Relaxed structures: V2Fe3Al

Films of V2Fe3Al were cut with (110) or (101) faces. Each has the bulk's composition, and bare surfaces. Indices refer to the conventional cell of the ordered crystal (P4/mmm). On the cubic axes of the simpler crystal in which Al and V aren't told apart, (110) is of the type {110} and (101) is of the type {310}. The in-plane lattice was held at the bulk's, and all atoms relaxed.

The (110) surface of V2Fe3Al (P4/mmm), 8.0 Å film, spin-polarized, relaxed in PBEsol:
24
Lattice="8.4756 0 0 0 4.0077 0 0 0 19.0114" pbc="T T F"
Al 4.238 2.004 6.312
V 1.46 2.004 6.465
V 7.016 2.004 6.465
Fe 2.739 0 6.647
Fe 5.737 0 6.647
Fe 0 0 6.695
V 1.447 0 8.473
Al 4.238 0 8.529
V 7.029 0 8.473
Fe 0 2.004 8.473
Fe 2.73 2.004 8.486
Fe 5.745 2.004 8.486
Fe 0 0 10.539
Fe 2.73 0 10.526
Fe 5.745 0 10.526
V 1.447 2.004 10.539
Al 4.238 2.004 10.483
V 7.029 2.004 10.539
Fe 0 2.004 12.317
Fe 2.739 2.004 12.364
Fe 5.737 2.004 12.364
V 1.46 0 12.546
V 7.016 0 12.546
Al 4.238 0 12.699

The (110) surface of V2Fe3Al (P4/mmm), 8.0 Å film, spin-polarized, relaxed in r2SCAN (doubtful):
24
Lattice="8.5787 0 0 0 4.0339 0 0 0 19.0114" pbc="T T F"
Al 4.289 2.017 6.139
V 1.483 2.017 6.302
V 7.096 2.017 6.302
Fe 0 0 6.468
Fe 2.858 0 6.494
Fe 5.72 0 6.494
Fe 0 2.017 8.418
Fe 2.79 2.017 8.367
Fe 5.789 2.017 8.367
V 1.466 0 8.458
V 7.113 0 8.458
Al 4.289 0 8.57
Al 4.289 2.017 10.442
Fe 0 0 10.594
Fe 2.79 0 10.644
Fe 5.789 0 10.644
V 1.466 2.017 10.553
V 7.113 2.017 10.553
Fe 0 2.017 12.543
Fe 2.858 2.017 12.517
Fe 5.72 2.017 12.517
V 1.483 0 12.709
V 7.096 0 12.709
Al 4.289 0 12.873

The (101) surface of V2Fe3Al (P4/mmm), 10.8 Å film, spin-polarized, relaxed in PBEsol:
24
Lattice="8.9368 0 0 0 2.8338 0 0 0 22.8444" pbc="T T F"
V 1.206 0 6.576
Fe 6.146 1.417 6.605
Al 4.083 0 7.262
Fe 8.687 1.417 7.384
V 6.696 0 8.222
Fe 2.224 1.417 8.23
V 0.461 0 9.21
Fe 4.994 1.417 9.217
Al 3.129 0 10.059
Fe 7.6 1.417 10.097
V 5.779 0 10.944
Fe 1.272 1.417 10.951
V 8.501 0 11.901
Fe 4.071 1.417 11.893
Fe 6.68 1.417 12.747
Al 2.213 0 12.786
V 4.882 0 13.635
Fe 0.349 1.417 13.627
V 7.584 0 14.623
Fe 3.119 1.417 14.614
Fe 5.593 1.417 15.461
Al 1.26 0 15.583
Fe 8.134 1.417 16.239
V 4.137 0 16.268
